Relaxed structures: GeBi2Te4

Sheets with different numbers of (0001) layers were taken from layered GeBi2Te4, stacked as in the bulk. Each sheet stands free in vacuum, and its atoms and in-plane lattice relaxed.

GeBi2Te4 (R-3m), relaxed in LDA (VASP):
{"group": "R-3m", "cell": {"a": 4.296, "c": 40.351}, "sites": [["Bi", "6c", 0, 0, 0.4244], ["Ge", "3a", 0, 0, 0], ["Te", "6c", 0, 0, 0.1347], ["Te", "6c", 0, 0, 0.2932]]}

A sheet of GeBi2Te4 (R-3m), 1 layer, relaxed in LDA (VASP):
7
Lattice="4.2678 0 0 -2.1339 3.696 0 0 0 24.0318" pbc="T T F"
Te 0 0 6.566
Bi 0 2.464 8.312
Te 2.134 1.232 10.383
Ge 0 0 12.016
Te 0 2.464 13.649
Bi 2.134 1.232 15.72
Te 0 0 17.466

A sheet of GeBi2Te4 (R-3m), 2 layers, relaxed in LDA (VASP):
14
Lattice="4.2818 0 0 -2.1409 3.7081 0 0 0 37.8602" pbc="T T F"
Te 0 0 6.747
Bi 0 2.472 8.484
Te 2.141 1.236 10.552
Ge 0 0 12.169
Te 0 2.472 13.805
Bi 2.141 1.236 15.862
Te 0 0 17.633
Te 0 2.472 20.227
Bi 2.141 1.236 21.998
Te 0 0 24.056
Ge 0 2.472 25.691
Te 2.141 1.236 27.308
Bi 0 0 29.376
Te 0 2.472 31.113
